Relaxed structures: MgAg3Ga3

Films of MgAg3Ga3 were cut with (0001) or (10-11) faces. Each has the bulk's composition, and bare surfaces. Indices refer to the conventional cell of the ordered crystal (R-3). The in-plane lattice was held at the bulk's, and all atoms relaxed.

MgAg3Ga3 (R-3), relaxed in r2SCAN+D3(BJ):
{"group": "R-3", "cell": {"a": 7.619, "c": 15.572}, "sites": [["Ag", "18f", 0.0032, 0.6899, 0.5489], ["Ga", "18f", 0.0018, 0.3298, 0.955], ["Mg", "6c", 0, 0, 0.1732]]}

The (0001) surface of MgAg3Ga3 (R-3), 10.4 Å film, relaxed in r2SCAN:
28
Lattice="7.7022 0 0 -3.8511 6.6703 0 0 0 21.9577" pbc="T T F"
Ga -0.929 2.205 6.67
Ga 2.406 4.764 6.67
Ga -1.478 6.372 6.67
Ag 4.925 0.359 7.308
Ag 1.7 2.226 7.308
Ag 4.929 4.085 7.308
Mg 0 0 8.344
Mg 0 4.447 8.252
Ag 2.769 0.349 9.335
Ag 6.015 2.223 9.335
Ag 2.769 4.098 9.335
Ga 0.982 2.233 10.047
Ga -2.408 4.704 10.047
Ga 1.427 6.404 10.047
Ga -1.427 2.49 11.91
Ga 2.408 4.19 11.91
Ga -0.982 6.661 11.91
Ag 5.538 0 12.623
Ag 1.082 1.874 12.623
Ag -2.769 4.796 12.623
Mg 3.851 2.223 13.614
Mg 0 4.447 13.706
Ag -1.074 1.864 14.65
Ag 2.774 4.808 14.65
Ag -1.7 6.668 14.65
Ga 4.78 0.019 15.288
Ga 1.478 2.522 15.288
Ga 5.296 4.13 15.288

The (0001) surface of MgAg3Ga3 (R-3), 10.4 Å film, relaxed in PBEsol:
28
Lattice="7.6592 0 0 -3.8296 6.633 0 0 0 21.9577" pbc="T T F"
Ga -0.925 2.199 6.694
Ga 2.388 4.733 6.694
Ga -1.463 6.334 6.694
Ag 4.903 0.351 7.341
Ag 1.682 2.211 7.341
Ag 4.903 4.071 7.341
Mg 0 4.422 8.314
Mg 0 0 8.357
Ag 2.783 0.382 9.326
Ag 5.937 2.219 9.326
Ag 2.769 4.032 9.326
Ga 0.96 2.2 10.07
Ga -2.404 4.702 10.07
Ga 1.444 6.364 10.07
Ga 2.87 0.011 11.887
Ga 6.215 2.48 11.887
Ga 2.404 4.142 11.887
Ag 1.047 1.829 12.631
Ag -2.769 4.812 12.631
Ag 1.722 6.625 12.631
Mg 3.83 2.211 13.601
Mg 0 4.422 13.644
Ag 2.147 0 14.616
Ag -1.074 1.86 14.616
Ag 2.756 4.773 14.616
Ga 4.754 0.012 15.264
Ga 1.463 2.51 15.264
Ga 5.272 4.111 15.264

The (0001) surface of MgAg3Ga3 (R-3), 10.4 Å film, relaxed in r2SCAN+D3(BJ):
28
Lattice="7.6225 0 0 -3.8112 6.6013 0 0 0 21.9577" pbc="T T F"
Ga -0.879 2.174 6.669
Ga 2.368 4.753 6.669
Ga -1.489 6.275 6.669
Ag 4.846 0.399 7.3
Ag 1.734 2.205 7.3
Ag 4.854 3.997 7.3
Mg 0 4.401 8.273
Mg 0 0 8.382
Ag 2.746 0.369 9.338
Ag 5.93 2.194 9.338
Ag 2.758 4.039 9.338
Ga 0.951 2.219 10.059
Ga -2.365 4.669 10.059
Ga 1.414 6.315 10.059
Ga -1.415 2.486 11.899
Ga 2.365 4.133 11.899
Ga -0.951 6.583 11.899
Ag 5.504 0.007 12.62
Ag 1.065 1.832 12.62
Ag 4.865 4.763 12.62
Mg 3.811 2.2 13.575
Mg 0 4.401 13.685
Ag -1.034 1.802 14.657
Ag 2.768 4.805 14.657
Ag -1.734 6.596 14.657
Ga 4.69 0.027 15.289
Ga 1.489 2.526 15.289
Ga 5.255 4.048 15.289

The (10-11) surface of MgAg3Ga3 (R-3), 12.2 Å film, relaxed in r2SCAN:
28
Lattice="6.8465 0.0019 0 -2.5157 6.3675 0 0 0 24.5681" pbc="T T F"
Ag 5.204 3.926 6.765
Ga 0.487 5.389 7.295
Ga 0.503 2.747 7.48
Mg 0.038 0.026 7.612
Ag 2.712 4.203 7.834
Ag 2.48 1.33 8.311
Ga 4.693 2.777 9.072
Ga 1.895 6.358 9.495
Ag -0.164 1.476 10.081
Mg 1.918 3.277 10.256
Ag 4.016 5.076 10.532
Ga 1.964 0.149 10.963
Ga -0.905 3.72 11.545
Ag 1.537 5.412 11.984
Ag 0.982 2.188 12.584
Ga 3.425 3.881 13.023
Ga 3.071 1.085 13.605
Ag 5.35 2.527 14.036
Mg 0.601 4.324 14.312
Ag 2.683 6.125 14.487
Ga 0.624 1.243 15.073
Ga 4.673 4.825 15.496
Ag 0.039 6.271 16.257
Ag -0.192 3.398 16.734
Mg 4.998 1.208 16.956
Ga 2.017 4.854 17.088
Ga 2.033 2.212 17.273
Ag 4.162 3.677 17.803

The (10-11) surface of MgAg3Ga3 (R-3), 12.2 Å film, relaxed in PBEsol:
28
Lattice="6.8089 0.0014 0 -2.5024 6.3324 0 0 0 24.5681" pbc="T T F"
Ag 5.172 3.903 6.789
Ga 0.481 5.377 7.287
Ga 0.479 2.728 7.542
Mg -2.459 6.331 7.686
Ag 2.681 4.17 7.851
Ag 2.464 1.327 8.337
Ga 4.655 2.781 9.082
Ga 1.884 6.318 9.504
Ag -0.188 1.474 10.107
Mg 1.889 3.269 10.279
Ag 3.995 5.046 10.534
Ga 1.942 0.148 10.948
Ga -0.893 3.7 11.567
Ag 1.533 5.416 11.982
Ag 0.972 2.143 12.586
Ga 3.398 3.859 13.001
Ga 3.065 1.078 13.62
Ag 5.319 2.514 14.034
Mg 0.616 4.29 14.289
Ag 2.693 6.084 14.461
Ga 0.621 1.241 15.064
Ga 4.659 4.779 15.486
Ag 0.041 6.232 16.231
Ag -0.176 3.389 16.717
Mg 4.964 1.227 16.882
Ga 2.026 4.83 17.026
Ga 2.024 2.182 17.281
Ag 4.142 3.657 17.779

The (10-11) surface of MgAg3Ga3 (R-3), 12.2 Å film, relaxed in r2SCAN+D3(BJ):
28
Lattice="6.8043 -0.0176 0 -2.5184 6.3211 0 0 0 24.5681" pbc="T T F"
Ag 5.104 3.876 6.764
Ga 0.432 5.371 7.26
Mg 0.004 0.04 7.621
Ga 0.425 2.752 7.575
Ag 2.635 4.186 7.865
Ag 2.427 1.325 8.33
Ga 4.63 2.763 9.088
Ga 1.835 6.305 9.497
Ag -0.207 1.472 10.111
Mg 1.885 3.245 10.286
Ag 3.971 5.024 10.544
Ga 1.948 0.147 10.953
Ga -0.903 3.712 11.564
Ag 1.518 5.394 11.983
Ag 0.964 2.136 12.585
Ga 3.385 3.817 13.004
Ga 3.053 1.061 13.616
Ag 5.316 2.488 14.024
Mg 0.597 4.285 14.282
Ag 2.689 6.057 14.457
Ga 0.647 1.225 15.071
Ga 4.656 4.749 15.48
Ag 0.056 6.205 16.238
Ag -0.153 3.344 16.703
Mg 4.996 1.168 16.947
Ga 2.057 4.778 16.993
Ga 2.05 2.158 17.308
Ag 4.183 3.636 17.804
